Relaxed structures: PtPd3

Films of PtPd3 with (11-20) faces were cut to different thicknesses. Each has the bulk's composition, and bare surfaces. The in-plane lattice was held at the bulk's, and all atoms relaxed.

The (11-20) surface of PtPd3 (P-6m2), 4.1 Å film, relaxed in r2SCAN:
12
Lattice="9.1495 0 0 0 4.769 0 0 0 15.7351" pbc="T T F"
Pd 2.3 0.789 6.546
Pd 6.849 0.789 6.546
Pd 0 2.182 6.581
Pt 4.575 4.18 6.621
Pt 4.575 1.809 7.868
Pd 2.272 3.175 7.868
Pd 6.878 3.175 7.868
Pd 0 4.575 7.868
Pt 4.575 4.18 9.114
Pd 2.3 0.789 9.189
Pd 6.849 0.789 9.189
Pd 0 2.182 9.154

The (11-20) surface of PtPd3 (P-6m2), 4.1 Å film, relaxed in PBEsol:
12
Lattice="9.0619 0 0 0 4.7373 0 0 0 15.7351" pbc="T T F"
Pd 2.282 0.785 6.559
Pd 6.78 0.785 6.559
Pd 0 2.183 6.59
Pt 4.531 4.135 6.612
Pt 4.531 1.777 7.868
Pd 2.254 3.156 7.868
Pd 6.808 3.156 7.868
Pd 0 4.559 7.868
Pd 0 2.183 9.145
Pt 4.531 4.135 9.123
Pd 2.282 0.785 9.176
Pd 6.78 0.785 9.176

The (11-20) surface of PtPd3 (P-6m2), 5.5 Å film, relaxed in r2SCAN:
16
Lattice="9.1495 0 0 0 4.769 0 0 0 17.1026" pbc="T T F"
Pd 2.283 0.776 6.517
Pd 6.867 0.776 6.517
Pd 0 2.252 6.603
Pt 4.575 4.139 6.757
Pt 4.575 1.746 7.526
Pd 2.293 3.164 7.824
Pd 6.856 3.164 7.824
Pd 0 4.649 7.782
Pd 2.293 0.779 9.279
Pd 6.856 0.779 9.279
Pd 0 2.264 9.321
Pt 4.575 4.131 9.577
Pt 4.575 1.754 10.345
Pd 0 4.636 10.499
Pd 2.283 3.161 10.586
Pd 6.867 3.161 10.586

The (11-20) surface of PtPd3 (P-6m2), 5.5 Å film, relaxed in PBEsol:
16
Lattice="9.0619 0 0 0 4.7373 0 0 0 17.1026" pbc="T T F"
Pd 2.258 0.775 6.544
Pd 6.804 0.775 6.544
Pd 0 2.243 6.61
Pt 4.531 4.098 6.745
Pt 4.531 1.72 7.597
Pd 2.263 3.145 7.824
Pd 6.799 3.145 7.824
Pd 0 4.627 7.794
Pd 2.263 0.776 9.279
Pd 6.799 0.776 9.279
Pd 0 2.258 9.309
Pt 4.531 4.089 9.505
Pt 4.531 1.729 10.358
Pd 0 4.612 10.493
Pd 2.258 3.144 10.558
Pd 6.804 3.144 10.558

The (11-20) surface of PtPd3 (P-6m2), 6.8 Å film, relaxed in r2SCAN:
20
Lattice="9.1495 0 0 0 4.769 0 0 0 18.4702" pbc="T T F"
Pd 2.293 0.79 6.55
Pd 6.857 0.79 6.55
Pd 0 2.241 6.595
Pt 4.575 4.13 6.689
Pt 4.575 1.743 7.727
Pd 2.272 3.171 7.805
Pd 6.878 3.171 7.805
Pd 0 4.635 7.807
Pd 2.289 0.794 9.235
Pd 6.861 0.794 9.235
Pd 0 2.267 9.235
Pt 4.575 4.084 9.235
Pt 4.575 1.743 10.744
Pd 2.272 3.171 10.665
Pd 6.878 3.171 10.665
Pd 0 4.635 10.664
Pt 4.575 4.13 11.781
Pd 2.293 0.79 11.92
Pd 6.857 0.79 11.92
Pd 0 2.241 11.875

The (11-20) surface of PtPd3 (P-6m2), 6.8 Å film, relaxed in PBEsol:
20
Lattice="9.0619 0 0 0 4.7373 0 0 0 18.4702" pbc="T T F"
Pd 2.277 0.786 6.57
Pd 6.785 0.786 6.57
Pd 0 2.238 6.607
Pt 4.531 4.083 6.683
Pt 4.531 1.708 7.788
Pd 2.248 3.152 7.812
Pd 6.813 3.152 7.812
Pd 0 4.625 7.815
Pd 2.256 0.788 9.235
Pd 6.805 0.788 9.235
Pd 0 2.28 9.235
Pt 4.531 4.034 9.235
Pt 4.531 1.708 10.683
Pd 2.248 3.152 10.658
Pd 6.813 3.152 10.658
Pd 0 4.625 10.655
Pt 4.531 4.083 11.787
Pd 2.277 0.786 11.9
Pd 6.785 0.786 11.9
Pd 0 2.238 11.864

The (11-20) surface of PtPd3 (P-6m2), 8.2 Å film, relaxed in r2SCAN:
24
Lattice="9.1495 0 0 0 4.769 0 0 0 19.8377" pbc="T T F"
Pd 2.314 0.79 6.52
Pd 6.835 0.79 6.52
Pd 0 2.23 6.553
Pt 4.575 4.126 6.713
Pt 4.575 1.724 7.83
Pd 2.264 3.169 7.766
Pd 6.885 3.169 7.766
Pd 0 4.662 7.786
Pd 2.256 0.784 9.236
Pd 6.894 0.784 9.236
Pd 0 2.329 9.239
Pt 4.575 4.057 9.305
Pt 4.575 1.673 10.533
Pd 2.256 3.169 10.602
Pd 6.894 3.169 10.602
Pd 0 4.713 10.598
Pt 4.575 4.108 12.008
Pd 2.264 0.785 12.071
Pd 6.885 0.785 12.071
Pd 0 2.277 12.051
Pt 4.575 1.742 13.125
Pd 2.314 3.174 13.318
Pd 6.835 3.174 13.318
Pd 0 4.614 13.285

The (11-20) surface of PtPd3 (P-6m2), 8.2 Å film, relaxed in PBEsol:
24
Lattice="9.0619 0 0 0 4.7373 0 0 0 19.8377" pbc="T T F"
Pd 2.29 0.784 6.554
Pd 6.772 0.784 6.554
Pd 0 2.233 6.583
Pt 4.531 4.08 6.698
Pt 4.531 1.697 7.831
Pd 2.247 3.151 7.79
Pd 6.815 3.151 7.79
Pd 0 4.641 7.805
Pd 2.239 0.783 9.245
Pd 6.823 0.783 9.245
Pd 0 2.315 9.248
Pt 4.531 4.022 9.299
Pt 4.531 1.653 10.539
Pd 2.239 3.152 10.593
Pd 6.823 3.152 10.593
Pd 0 4.684 10.59
Pd 2.247 0.782 12.048
Pd 6.815 0.782 12.048
Pd 0 2.272 12.033
Pt 4.531 4.066 12.007
Pt 4.531 1.712 13.139
Pd 2.29 3.152 13.284
Pd 6.772 3.152 13.284
Pd 0 4.601 13.255
